Relaxed structures: Pb2CdSnTe4

The Sn and Pb atoms of Pb2CdSnTe4 were arranged in different patterns on the sites that they share. All patterns used one cell of 16 atoms with 6 of these sites, and the atoms and the lattice relaxed.

Pb2CdSnTe4 (Cmmm), relaxed in PBEsol (VASP):
{"group": "Cmmm", "cell": {"a": 8.886, "b": 12.604, "c": 4.474}, "sites": [["Cd", "2c", 0, 0.5, 0.5], ["Pb", "4e", 0.25, 0.25, 0], ["Sn", "2d", 0, 0, 0.5], ["Te", "4g", 0.2409, 0.5, 0], ["Te", "4j", 0, 0.2549, 0.5]]}

Pb2CdSnTe4 (Imma), Imma order with 62% unlike pairs, relaxed in PBEsol (VASP):
{"group": "Imma", "cell": {"a": 8.912, "b": 12.59, "c": 8.891}, "sites": [["Cd", "4c", 0.25, 0.25, 0.25], ["Pb", "4a", 0, 0, 0], ["Pb", "4d", 0.25, 0.25, 0.75], ["Sn", "4b", 0, 0, 0.5], ["Te", "4e", 0, 0.25, 0.0157], ["Te", "4e", 0, 0.25, 0.4859], ["Te", "8g", 0.25, 0.0072, 0.25]]}

Pb2CdSnTe4 (P-1), relaxed in PBEsol (VASP):
{"group": "P-1", "cell": {"a": 8.886, "b": 8.891, "c": 8.895, "alpha": 60.28, "beta": 60.24, "gamma": 60.22}, "sites": [["Cd", "1e", 0.5, 0.5, 0], ["Cd", "1f", 0.5, 0, 0.5], ["Pb", "1a", 0, 0, 0], ["Pb", "1b", 0, 0, 0.5], ["Pb", "1g", 0, 0.5, 0.5], ["Pb", "1h", 0.5, 0.5, 0.5], ["Sn", "1c", 0, 0.5, 0], ["Sn", "1d", 0.5, 0, 0], ["Te", "2i", 0.2574, 0.2426, 0.7482], ["Te", "2i", 0.2604, 0.7453, 0.2396], ["Te", "2i", 0.2623, 0.7472, 0.7528], ["Te", "2i", 0.2643, 0.25, 0.2446]]}

Pb2CdSnTe4 (Imma), Imma order with 46% unlike pairs, relaxed in r2SCAN (VASP):
{"group": "Imma", "cell": {"a": 9.013, "b": 9.032, "c": 12.756}, "sites": [["Cd", "4b", 0, 0, 0.5], ["Pb", "4a", 0, 0, 0], ["Pb", "4d", 0.25, 0.25, 0.75], ["Sn", "4c", 0.25, 0.25, 0.25], ["Te", "8h", 0, 0.0054, 0.257], ["Te", "8i", 0.2358, 0.25, 0.4974]]}

Pb2CdSnTe4 (Imma), Imma order with 46% unlike pairs, relaxed in PBEsol (VASP):
{"group": "Imma", "cell": {"a": 8.884, "b": 8.914, "c": 12.584}, "sites": [["Cd", "4b", 0, 0, 0.5], ["Pb", "4a", 0, 0, 0], ["Pb", "4c", 0.25, 0.25, 0.25], ["Sn", "4d", 0.25, 0.25, 0.75], ["Te", "8h", 0, 0.0055, 0.7428], ["Te", "8i", 0.2351, 0.25, 0.5027]]}
